Relaxed structures: LiFeN

In LiFeN, every Fe atom was replaced by Mn, Co or Cu. Each began in the structure of LiFeN, and the atoms and the lattice relaxed within its symmetry.

LiMnN (Pmn21), held on the lattice of LiFeN, spin-polarized, relaxed in PBEsol (VASP):
{"group": "Pmn2_1", "cell": {"a": 2.847, "b": 4.611, "c": 4.258}, "sites": [["Li", "2a", 0, 0.0052, 0.9971], ["Mn", "2a", 0, 0.487, 0.6823], ["N", "2a", 0, 0.722, 0.3431]]}
